Relaxed structures: AgGaSe2

In AgGaSe2, one Ga atom in 8 was replaced by Ge or Hg. All runs used one cell of 32 atoms, in which the atoms and the lattice relaxed.

Ge substituting for Ga in AgGaSe2 (I-42d), 1 in 8, relaxed in PBEsol (VASP):
{"group": "I-4", "cell": {"a": 8.383, "c": 22.358}, "sites": [["Ag", "4e", 0, 0, 0.2485], ["Ag", "4f", 0, 0.5, 0.5024], ["Ag", "8g", 0.247, 0.7484, 0.8747], ["Ga", "2a", 0, 0, 0], ["Ga", "2b", 0, 0, 0.5], ["Ga", "2c", 0, 0.5, 0.25], ["Ga", "8g", 0.2431, 0.2531, 0.3767], ["Ge", "2d", 0, 0.5, 0.75], ["Se", "8g", 0.0069, 0.24, 0.4391], ["Se", "8g", 0.012, 0.7362, 0.1871], ["Se", "8g", 0.0156, 0.2357, 0.9369], ["Se", "8g", 0.0157, 0.7467, 0.6856]]}

Hg substituting for Ga in AgGaSe2 (I-42d), 1 in 8, relaxed in PBEsol (VASP):
{"group": "I-4", "cell": {"a": 8.336, "c": 22.688}, "sites": [["Ag", "4e", 0, 0, 0.2511], ["Ag", "4f", 0, 0.5, 0.5065], ["Ag", "8g", 0.2431, 0.2543, 0.1226], ["Ga", "2a", 0, 0, 0], ["Ga", "2b", 0, 0, 0.5], ["Ga", "2c", 0, 0.5, 0.25], ["Ga", "8g", 0.2423, 0.2497, 0.3762], ["Hg", "2d", 0, 0.5, 0.75], ["Se", "8g", 0.0088, 0.7529, 0.6811], ["Se", "8g", 0.0112, 0.2444, 0.4416], ["Se", "8g", 0.0139, 0.2333, 0.9357], ["Se", "8g", 0.0141, 0.7383, 0.1879]]}
